Relaxed structures: CaMgAsO4F

In CaMgAsO4F, one Ca atom in 4 was replaced by Na or Bi. All runs used one cell of 32 atoms, in which the atoms and the lattice relaxed.

Na substituting for Ca in CaMgAsO4F (C2/c), 1 in 4, spin-polarized, relaxed in HSE06:
32
Lattice="-6.7698 0 0.0523 0.4717 -4.4877 6.5422 0.4717 4.4877 6.5422" pbc="T T T"
O -6.076 -0.56 1.202
Mg -4.139 -0.066 1.72
O -2.209 0.583 2.131
Ca -1.398 -1.513 3.158
As -1.513 1.621 3.26
F -4.836 0.714 3.375
O -2.635 2.61 4.025
O -5.965 -1.915 4.26
O -0.772 0.554 4.327
Mg -5.669 0.058 4.994
O -3.601 -0.569 5.59
O -5.247 1.937 5.746
O -1.788 -2.612 5.769
Ca 0.448 -2.985 6.586
As -2.937 -1.757 6.612
F 0.448 -0.707 6.586
Na -2.937 1.609 6.612
As 0.448 2.875 6.586
F -2.937 3.769 6.612
O -4.087 -2.612 7.455
O -0.628 1.937 7.478
O -2.274 -0.569 7.633
Mg -0.206 0.058 8.229
O -5.102 0.554 8.896
O 0.09 -1.915 8.964
O -3.24 2.61 9.198
F -1.038 0.714 9.848
As -4.361 1.621 9.964
Ca -4.477 -1.513 10.065
O -3.666 0.583 11.092
Mg -1.736 -0.066 11.504
O 0.201 -0.56 12.022

Na substituting for Ca in CaMgAsO4F (C2/c), 1 in 4, spin-polarized, relaxed in PBEsol:
32
Lattice="-6.7371 0 0.0176 0.5026 -4.4721 6.5172 0.5026 4.4721 6.5172" pbc="T T T"
O -6.029 -0.529 1.166
Mg -4.09 -0.036 1.666
O -2.142 0.539 2.116
As -1.454 1.607 3.247
Ca -1.441 -1.52 3.262
F -4.802 0.727 3.301
O -2.594 2.605 4.007
O -5.984 -1.923 4.211
O -0.742 0.545 4.365
Mg -5.542 0.024 4.941
O -3.594 -0.59 5.42
O -1.75 -2.566 5.725
O -5.179 1.941 5.652
Ca 0.479 -2.952 6.56
As -2.89 -1.625 6.569
F 0.479 -0.707 6.56
Na -2.89 1.529 6.569
As 0.479 2.871 6.56
F -2.89 3.709 6.569
O -4.03 -2.566 7.413
O -0.601 1.941 7.486
O -2.185 -0.59 7.718
Mg -0.237 0.024 8.197
O -5.038 0.545 8.773
O 0.204 -1.923 8.927
O -3.185 2.605 9.131
F -0.978 0.727 9.837
Ca -4.339 -1.52 9.876
As -4.326 1.607 9.891
O -3.638 0.539 11.022
Mg -1.689 -0.036 11.472
O 0.249 -0.529 11.973

Na substituting for Ca in CaMgAsO4F (C2/c), 1 in 4, spin-polarized, relaxed in r2SCAN:
32
Lattice="-6.7313 0 0.032 0.4883 -4.4776 6.4974 0.4883 4.4776 6.4974" pbc="T T T"
O -6.05 -0.563 1.201
Mg -4.107 -0.053 1.687
O -2.171 0.567 2.101
Ca -1.386 -1.507 3.166
As -1.486 1.612 3.237
F -4.808 0.721 3.321
O -2.616 2.612 3.988
O -5.942 -1.916 4.219
O -0.756 0.562 4.336
Mg -5.585 0.046 4.947
O -3.591 -0.582 5.469
O -1.759 -2.584 5.71
O -5.171 1.927 5.691
Ca 0.464 -2.978 6.54
F 0.464 -0.711 6.54
As 0.464 2.861 6.54
As -2.901 -1.698 6.556
Na -2.901 1.579 6.556
F -2.901 3.744 6.556
O -4.043 -2.584 7.402
O -0.632 1.927 7.422
O -2.212 -0.582 7.644
Mg -0.218 0.046 8.165
O -5.046 0.562 8.777
O 0.14 -1.916 8.894
O -3.187 2.612 9.124
F -0.994 0.721 9.792
Ca -4.417 -1.507 9.947
As -4.316 1.612 9.876
O -3.632 0.567 11.012
Mg -1.695 -0.053 11.426
O 0.247 -0.563 11.911

Bi substituting for Ca in CaMgAsO4F (C2/c), 1 in 4, spin-polarized, relaxed in HSE06:
32
Lattice="-6.7535 0 0.0162 0.5051 -4.487 6.6691 0.5051 4.487 6.6691" pbc="T T T"
O -6.01 -0.549 1.135
Mg -4.111 -0.015 1.755
O -2.168 0.553 2.193
O -3.724 -1.829 2.772
As -1.455 1.616 3.289
Ca -1.446 -1.519 3.363
F -4.813 0.72 3.415
O -2.572 2.658 4.001
O -5.998 -1.952 4.32
O -0.726 0.558 4.38
Mg -5.609 -0.009 5.031
O -3.699 -0.605 5.683
O -1.792 -2.576 5.83
O -5.21 1.954 5.794
Ca 0.481 -2.951 6.713
As -2.896 -1.675 6.721
F 0.481 -0.677 6.713
Bi -2.896 1.424 6.721
As 0.481 2.9 6.713
F -2.896 3.803 6.721
O -4 -2.576 7.613
O -0.581 1.954 7.648
O -2.092 -0.605 7.759
Mg -0.182 -0.009 8.412
O 0.207 -1.952 9.123
O -5.065 0.558 9.063
F -0.979 0.72 10.028
Ca -4.345 -1.519 10.08
As -4.336 1.616 10.153
O -3.624 0.553 11.25
Mg -1.681 -0.015 11.688
O 0.219 -0.549 12.307

Bi substituting for Ca in CaMgAsO4F (C2/c), 1 in 4, spin-polarized, relaxed in PBEsol:
32
Lattice="-6.7352 0 0.0009 0.5187 -4.4864 6.6247 0.5187 4.4864 6.6247" pbc="T T T"
O -6.006 -0.533 1.144
Mg -4.097 -0.011 1.733
O -2.146 0.544 2.142
O -3.681 -1.831 2.717
Ca -1.427 -1.51 3.333
As -1.449 1.61 3.273
F -4.787 0.737 3.381
O -2.583 2.656 3.996
O -5.99 -1.948 4.274
O -0.729 0.531 4.376
Mg -5.579 -0.014 4.982
O -3.656 -0.594 5.593
O -5.168 1.95 5.723
O -1.746 -2.577 5.779
Ca 0.495 -2.958 6.668
As -2.873 -1.672 6.669
F 0.495 -0.698 6.668
Bi -2.873 1.43 6.669
As 0.495 2.905 6.668
F -2.873 3.798 6.669
O -4 -2.577 7.559
O -0.577 1.95 7.614
O -2.09 -0.594 7.744
Mg -0.166 -0.014 8.355
O -5.016 0.531 8.962
O 0.244 -1.948 9.063
Ca -4.318 -1.51 10.005
F -0.959 0.737 9.957
As -4.296 1.61 10.065
O -3.599 0.544 11.195
Mg -1.649 -0.011 11.605
O 0.261 -0.533 12.193

Bi substituting for Ca in CaMgAsO4F (C2/c), 1 in 4, spin-polarized, relaxed in r2SCAN:
32
Lattice="-6.7334 0 0.0041 0.5154 -4.4854 6.6294 0.5154 4.4854 6.6294" pbc="T T T"
O -5.997 -0.55 1.139
Mg -4.094 -0.013 1.737
O -2.148 0.557 2.15
O -3.699 -1.823 2.745
Ca -1.433 -1.513 3.341
As -1.444 1.617 3.264
F -4.782 0.724 3.388
O -2.567 2.663 3.976
O -5.986 -1.947 4.288
O -0.717 0.555 4.362
Mg -5.579 -0.01 4.989
O -3.671 -0.616 5.616
O -5.176 1.95 5.739
O -1.761 -2.581 5.784
Ca 0.492 -2.951 6.673
As -2.875 -1.681 6.675
F 0.492 -0.676 6.673
Bi -2.875 1.425 6.675
As 0.492 2.9 6.673
F -2.875 3.8 6.675
O -3.989 -2.581 7.566
O -0.574 1.95 7.612
O -2.079 -0.616 7.734
Mg -0.171 -0.01 8.361
O -5.033 0.555 8.988
O 0.236 -1.947 9.062
Ca -4.317 -1.513 10.009
F -0.968 0.724 9.963
As -4.306 1.617 10.086
O -3.602 0.557 11.201
Mg -1.656 -0.013 11.613
O 0.247 -0.55 12.211
